Relaxed structures: BaAl2Te4

Films of BaAl2Te4 with (101) faces were cut to different thicknesses. Each has the bulk's composition, and bare surfaces. The in-plane lattice was held at the bulk's, and all atoms relaxed.

The (101) surface of BaAl2Te4 (P4/nbm), 5.2 Å film, relaxed in HSE06:
14
Lattice="8.6247 0 0 0 10.9358 0 0 0 16.4546" pbc="T T F"
Te 5.876 0.198 6.445
Te 1.595 5.53 6.429
Te 5.642 6.81 7.147
Te 1.467 1.24 7.252
Ba 4.464 3.232 7.274
Al 1.034 3.611 8.186
Al 5.249 9.265 8.203
Al 7.688 0.856 8.252
Al 3.279 6.511 8.268
Ba 8.473 6.889 9.181
Te 2.846 8.882 9.202
Te 7.295 3.312 9.308
Te 2.717 4.591 10.025
Te 7.061 9.923 10.01

The (101) surface of BaAl2Te4 (P4/nbm), 5.2 Å film, relaxed in PBEsol:
14
Lattice="8.4423 0 0 0 10.7543 0 0 0 16.4546" pbc="T T F"
Te 5.76 0.209 6.417
Te 1.519 5.446 6.421
Te 5.558 6.681 7.108
Ba 4.378 3.221 7.244
Te 1.516 1.165 7.294
Al 1.018 3.537 8.199
Al 5.128 9.117 8.189
Al 7.535 0.837 8.265
Al 3.204 6.417 8.256
Ba 8.285 6.733 9.211
Te 2.706 8.788 9.161
Te 7.105 3.272 9.347
Te 2.702 4.508 10.033
Te 6.903 9.744 10.038

The (101) surface of BaAl2Te4 (P4/nbm), 5.2 Å film, relaxed in r2SCAN:
14
Lattice="8.6584 0 0 0 10.9742 0 0 0 16.4546" pbc="T T F"
Te 5.898 0.196 6.441
Te 1.591 5.555 6.427
Te 5.665 6.83 7.152
Te 1.475 1.246 7.258
Ba 4.486 3.246 7.254
Al 7.717 0.862 8.25
Al 1.04 3.624 8.189
Al 5.271 9.295 8.205
Al 3.289 6.533 8.266
Ba 8.502 6.911 9.201
Te 2.855 8.911 9.196
Te 7.322 3.327 9.302
Te 2.738 4.602 10.028
Te 7.09 9.961 10.014

The (101) surface of BaAl2Te4 (P4/nbm), 7.8 Å film, relaxed in HSE06:
21
Lattice="8.6247 0 0 0 10.9358 0 0 0 19.0696" pbc="T T F"
Te 5.465 0.192 5.96
Te 1.392 5.457 6.346
Ba 4.117 3.219 7.014
Te 1.245 1.115 7.297
Al 0.31 3.474 7.308
Te 5.783 6.743 7.325
Al 4.818 9.172 7.27
Te 7.079 3.468 9.12
Te 2.937 8.945 9.056
Al 8.513 1.28 9.535
Ba 0.081 6.748 9.535
Al 4.334 6.748 9.535
Te 7.079 10.027 9.95
Te 2.937 4.55 10.014
Te 5.783 6.753 11.744
Te 1.245 1.445 11.773
Al 4.818 4.324 11.8
Al 0.31 10.022 11.761
Ba 4.117 10.276 12.056
Te 1.392 8.038 12.724
Te 5.465 2.368 13.109

The (101) surface of BaAl2Te4 (P4/nbm), 7.8 Å film, relaxed in PBEsol:
21
Lattice="8.4423 0 0 0 10.7543 0 0 0 19.0696" pbc="T T F"
Te 5.468 0.299 6.085
Te 1.357 5.483 6.402
Ba 4.04 3.261 7.033
Te 1.246 1.116 7.302
Te 5.654 6.613 7.344
Al 0.294 3.478 7.362
Al 4.795 9.094 7.394
Te 2.79 8.858 9.056
Te 6.862 3.448 9.193
Al 8.318 1.259 9.535
Ba 0.051 6.636 9.535
Al 4.163 6.636 9.535
Te 6.862 9.823 9.876
Te 2.79 4.413 10.013
Al 4.795 4.177 11.675
Te 5.654 6.658 11.725
Al 0.294 9.794 11.707
Te 1.246 1.401 11.768
Ba 4.04 10.01 12.036
Te 1.357 7.789 12.668
Te 5.468 2.218 12.985

The (101) surface of BaAl2Te4 (P4/nbm), 7.8 Å film, relaxed in r2SCAN:
21
Lattice="8.6584 0 0 0 10.9742 0 0 0 19.0696" pbc="T T F"
Te 5.498 0.188 5.982
Te 1.386 5.463 6.328
Ba 4.141 3.237 7.014
Al 4.816 9.188 7.25
Te 1.27 1.116 7.296
Al 0.309 3.472 7.29
Te 5.797 6.76 7.317
Te 2.939 8.969 9.045
Te 7.12 3.474 9.116
Al 8.56 1.284 9.535
Ba 0.075 6.771 9.535
Al 4.344 6.771 9.535
Te 2.939 4.574 10.025
Te 7.12 10.069 9.954
Te 1.27 1.452 11.774
Al 4.816 4.355 11.82
Te 5.797 6.782 11.752
Al 0.309 10.071 11.779
Ba 4.141 10.306 12.055
Te 1.386 8.079 12.741
Te 5.498 2.381 13.087

The (101) surface of BaAl2Te4 (P4/nbm), 10.5 Å film, relaxed in HSE06:
28
Lattice="8.6247 0 0 0 10.9358 0 0 0 21.6845" pbc="T T F"
Te 5.591 0.255 6.063
Te 1.524 5.401 6.236
Ba 4.23 3.224 7.106
Te 1.358 1.074 7.198
Al 0.419 3.43 7.213
Te 5.804 6.829 7.317
Al 5.043 9.336 7.568
Te 7.234 3.498 9.055
Ba 0.155 6.816 9.236
Te 3.032 9.023 9.219
Al 8.551 1.213 9.378
Al 4.415 6.808 9.542
Te 7.066 10.049 9.898
Te 2.993 4.662 10.069
Te 1.319 1.271 11.615
Te 5.871 6.82 11.786
Al 8.522 10.061 12.142
Al 4.387 4.72 12.307
Ba 4.157 10.054 12.449
Te 1.28 7.846 12.465
Te 5.703 2.435 12.63
Al 7.894 7.533 14.117
Te 7.133 10.041 14.367
Al 3.894 2.503 14.472
Te 2.954 4.86 14.487
Ba 0.083 2.709 14.578
Te 2.789 0.533 15.448
Te 7.346 5.678 15.621

The (101) surface of BaAl2Te4 (P4/nbm), 10.5 Å film, relaxed in PBEsol:
28
Lattice="8.4423 0 0 0 10.7543 0 0 0 21.6845" pbc="T T F"
Te 5.601 0.362 6.182
Te 1.514 5.442 6.322
Ba 4.185 3.285 7.128
Te 1.402 1.092 7.218
Al 0.425 3.445 7.287
Te 5.694 6.72 7.317
Al 5.013 9.254 7.679
Te 7.051 3.505 9.143
Te 2.898 8.946 9.219
Ba 0.136 6.726 9.291
Al 8.382 1.223 9.379
Al 4.262 6.711 9.515
Te 6.899 9.873 9.919
Te 2.87 4.548 10.071
Te 1.352 1.287 11.614
Te 5.765 6.716 11.765
Al 8.402 9.879 12.17
Al 4.282 4.612 12.305
Ba 4.085 9.864 12.394
Te 5.613 2.329 12.541
Te 1.323 7.643 12.465
Al 7.651 7.335 14.005
Al 3.796 2.39 14.397
Te 6.97 9.869 14.368
Te 2.819 4.742 14.466
Ba 0.036 2.549 14.556
Te 2.707 0.393 15.362
Te 7.062 5.473 15.502

The (101) surface of BaAl2Te4 (P4/nbm), 10.5 Å film, relaxed in r2SCAN:
28
Lattice="8.6584 0 0 0 10.9742 0 0 0 21.6845" pbc="T T F"
Te 5.617 0.262 6.075
Te 1.513 5.415 6.224
Ba 4.255 3.253 7.093
Te 1.378 1.084 7.195
Al 0.416 3.437 7.205
Te 5.83 6.854 7.31
Al 5.088 9.374 7.584
Te 7.268 3.508 9.059
Ba 0.156 6.836 9.24
Te 3.045 9.053 9.204
Al 8.589 1.22 9.37
Al 4.426 6.831 9.534
Te 7.101 10.089 9.893
Te 3.005 4.679 10.07
Te 1.324 1.276 11.614
Te 5.887 6.839 11.791
Al 8.561 10.097 12.15
Al 4.399 4.734 12.314
Ba 4.173 10.092 12.445
Te 1.284 7.876 12.48
Te 5.72 2.447 12.625
Al 7.9 7.554 14.1
Te 7.158 10.075 14.375
Al 3.913 2.517 14.479
Te 2.951 4.871 14.49
Ba 0.074 2.701 14.591
Te 2.817 0.539 15.461
Te 7.371 5.693 15.61

The (101) surface of BaAl2Te4 (P4/nbm), 13.1 Å film, relaxed in HSE06:
35
Lattice="8.6247 0 0 0 10.9358 0 0 0 24.2994" pbc="T T F"
Te 5.477 0.182 5.966
Te 1.425 5.399 6.244
Ba 4.165 3.206 7.022
Al 0.364 3.421 7.247
Te 5.732 6.755 7.237
Te 1.326 1.073 7.262
Al 4.803 9.198 7.314
Te 7.15 3.456 9.058
Te 2.908 8.941 9.085
Ba 0.039 6.76 9.327
Al 8.564 1.239 9.476
Al 4.314 6.732 9.46
Te 7.114 10.032 9.912
Te 2.89 4.579 9.98
Te 5.775 6.822 11.648
Te 1.33 1.344 11.713
Al 4.373 4.654 12.15
Ba 4.251 10.122 12.15
Al 8.527 10.122 12.15
Te 1.33 7.963 12.587
Te 5.775 2.485 12.652
Te 2.89 4.729 14.32
Te 7.114 10.211 14.387
Al 4.314 2.575 14.839
Al 8.564 8.068 14.824
Ba 0.039 2.547 14.972
Te 2.908 0.366 15.214
Te 7.15 5.851 15.241
Al 4.803 0.109 16.986
Te 1.326 8.234 17.038
Te 5.732 2.552 17.063
Al 0.364 5.886 17.053
Ba 4.165 6.101 17.277
Te 1.425 3.908 18.055
Te 5.477 9.125 18.333

The (101) surface of BaAl2Te4 (P4/nbm), 13.1 Å film, relaxed in PBEsol:
35
Lattice="8.4423 0 0 0 10.7543 0 0 0 24.2994" pbc="T T F"
Te 5.511 0.342 6.158
Te 1.403 5.474 6.344
Ba 4.107 3.306 7.062
Te 1.351 1.119 7.286
Al 0.358 3.468 7.331
Te 5.635 6.695 7.3
Al 4.852 9.193 7.561
Te 2.774 8.892 9.133
Te 6.945 3.499 9.15
Ba 0.024 6.696 9.391
Al 8.355 1.273 9.464
Al 4.175 6.666 9.5
Te 6.885 9.883 9.882
Te 2.756 4.493 9.994
Te 1.295 1.36 11.715
Te 5.662 6.756 11.688
Al 4.262 4.576 12.15
Ba 4.113 9.954 12.15
Al 8.307 9.954 12.15
Te 5.662 2.397 12.612
Te 1.295 7.793 12.584
Te 2.756 4.66 14.305
Te 6.885 10.025 14.418
Al 4.175 2.487 14.8
Al 8.355 7.879 14.835
Ba 0.024 2.457 14.908
Te 6.945 5.654 15.149
Te 2.774 0.261 15.166
Al 4.852 10.714 16.738
Te 5.635 2.458 16.999
Al 0.358 5.685 16.969
Te 1.351 8.034 17.013
Ba 4.107 5.847 17.238
Te 1.403 3.679 17.955
Te 5.511 8.811 18.141

The (101) surface of BaAl2Te4 (P4/nbm), 13.1 Å film, relaxed in r2SCAN:
35
Lattice="8.6584 0 0 0 10.9742 0 0 0 24.2994" pbc="T T F"
Te 5.502 0.174 5.978
Te 1.406 5.408 6.225
Ba 4.182 3.224 7.007
Te 1.339 1.078 7.247
Al 0.353 3.422 7.228
Te 5.746 6.769 7.22
Al 4.796 9.209 7.283
Te 7.18 3.456 9.056
Te 2.915 8.963 9.073
Ba 0.036 6.777 9.327
Al 8.608 1.239 9.468
Al 4.328 6.751 9.454
Te 7.163 10.067 9.914
Te 2.903 4.593 9.979
Te 5.796 6.842 11.647
Te 1.352 1.353 11.705
Al 4.391 4.67 12.15
Ba 4.28 10.157 12.15
Al 8.585 10.157 12.15
Te 1.352 7.987 12.594
Te 5.796 2.498 12.653
Te 2.903 4.747 14.321
Te 7.163 10.247 14.386
Al 4.328 2.588 14.845
Al 8.608 8.101 14.832
Ba 0.036 2.563 14.972
Te 2.915 0.377 15.226
Te 7.18 5.884 15.244
Al 4.796 0.131 17.017
Te 5.746 2.571 17.079
Al 0.353 5.918 17.071
Te 1.339 8.262 17.053
Ba 4.182 6.116 17.293
Te 1.406 3.932 18.074
Te 5.502 9.166 18.321
